Relaxed structures: WMoSe4

In WMoSe4, one Se atom in 16 (next to 2 Mo and 1 W) was replaced by Cl or I. All runs used one cell of 24 atoms, in which the atoms and the lattice relaxed.

Cl substituting for Se (next to 2 Mo and 1 W) in WMoSe4 (Pmma), 1 in 16, relaxed in r2SCAN+D3(BJ) (VASP):
24
Lattice="0 6.6018 0 -0.0023 -3.3009 -5.7029 -13.0061 0 -0.0051" pbc="T T T"
Se -11.425 -1.652 -4.754
Se -8.103 -1.65 -4.757
Se -11.425 1.652 -4.754
Se -8.103 1.65 -4.757
Mo -3.246 -1.583 -4.739
Mo -3.246 1.583 -4.739
W -9.764 0 -3.8
Se -4.942 0 -3.808
Se -1.536 0 -3.784
W -9.761 3.301 -3.799
Se -4.887 3.301 -3.824
Cl -1.628 3.301 -3.792
Se -11.427 0 -1.904
Se -8.097 0 -1.906
W -3.244 0 -1.93
Se -11.429 3.301 -1.907
Se -8.095 3.301 -1.906
W -3.245 3.301 -1.898
Mo -9.762 1.651 -0.962
Se -4.899 1.663 -0.951
Se -1.589 1.651 -0.956
Se -4.899 4.939 -0.951
Mo -9.762 4.951 -0.962
Se -1.589 4.95 -0.956

Cl substituting for Se (next to 2 Mo and 1 W) in WMoSe4 (Pmma), 1 in 16, relaxed in rev-vdW-DF2 (VASP):
24
Lattice="0 6.5875 0 -0.0018 -3.2938 -5.6992 -13.017 0 -0.0042" pbc="T T T"
Se -11.457 -1.649 -4.752
Se -8.087 -1.646 -4.754
Se -11.457 1.649 -4.752
Se -8.087 1.646 -4.754
Mo -3.249 -1.634 -4.741
Mo -3.249 1.634 -4.741
W -9.773 0 -3.796
Se -4.942 0 -3.818
Se -1.538 0 -3.793
W -9.77 3.294 -3.796
Se -4.941 3.294 -3.808
Cl -1.592 3.294 -3.776
Se -11.459 0 -1.901
Se -8.081 0 -1.902
W -3.247 0 -1.913
Se -11.46 3.294 -1.903
Se -8.081 3.294 -1.902
W -3.245 3.294 -1.911
Mo -9.771 1.647 -0.96
Se -1.558 1.645 -0.956
Mo -9.771 4.941 -0.96
Se -1.558 4.942 -0.956
Se -4.927 1.662 -0.946
Se -4.927 4.925 -0.946

I substituting for Se (next to 2 Mo and 1 W) in WMoSe4 (Pmma), 1 in 16, relaxed in r2SCAN+D3(BJ) (VASP):
24
Lattice="0 6.6295 0 0.0012 -3.3147 -5.7388 -13.1603 0 0.0028" pbc="T T T"
Se -11.496 -1.651 -4.787
Se -8.189 -1.659 -4.781
Mo -3.348 -1.599 -4.785
Mo -3.348 1.599 -4.785
Se -11.496 1.651 -4.787
Se -8.189 1.659 -4.781
W -9.842 0 -3.819
Se -5.027 0 -3.821
Se -1.658 0 -3.807
W -9.849 3.315 -3.82
Se -4.954 3.315 -3.832
I -1.369 3.315 -3.815
Se -11.508 0 -1.916
Se -8.182 0 -1.915
W -3.342 0 -1.923
Se -11.503 3.315 -1.909
Se -8.184 3.315 -1.918
W -3.349 3.315 -1.878
Mo -9.842 1.656 -0.966
Se -5.008 1.662 -0.955
Se -1.688 1.658 -0.955
Mo -9.842 4.974 -0.966
Se -5.008 4.968 -0.955
Se -1.688 4.971 -0.955

I substituting for Se (next to 2 Mo and 1 W) in WMoSe4 (Pmma), 1 in 16, relaxed in rev-vdW-DF2 (VASP):
24
Lattice="0 6.6261 0 0.0024 -3.313 -5.7379 -13.1812 0 0.0054" pbc="T T T"
Se -11.535 -1.65 -4.787
Se -8.182 -1.658 -4.78
Mo -3.351 -1.606 -4.782
Mo -3.351 1.606 -4.782
Se -11.535 1.65 -4.787
Se -8.182 1.658 -4.78
W -9.859 0 -3.814
Se -5.051 0 -3.823
Se -1.636 0 -3.809
W -9.865 3.313 -3.818
Se -4.986 3.313 -3.832
I -1.359 3.313 -3.816
Se -11.549 0 -1.912
Se -8.176 0 -1.911
W -3.343 0 -1.922
Se -11.54 3.313 -1.904
Se -8.18 3.313 -1.913
W -3.352 3.313 -1.883
Mo -9.859 1.654 -0.964
Se -5.033 1.661 -0.952
Se -1.665 1.657 -0.952
Mo -9.859 4.973 -0.964
Se -5.033 4.965 -0.952
Se -1.665 4.969 -0.952
